Relaxed structures: HfB2

In HfB2, a fraction x of the Hf atoms was replaced by Zr. Every composition used one cell of 6 atoms with 2 of these sites, and the atoms and the lattice relaxed.

HfB2 (Cmmm), relaxed in PBE (GPAW):
{"group": "Cmmm", "cell": {"a": 3.147, "b": 5.452, "c": 3.495}, "sites": [["B", "4j", 0, 0.3333, 0.5], ["Hf", "2a", 0, 0, 0]]}
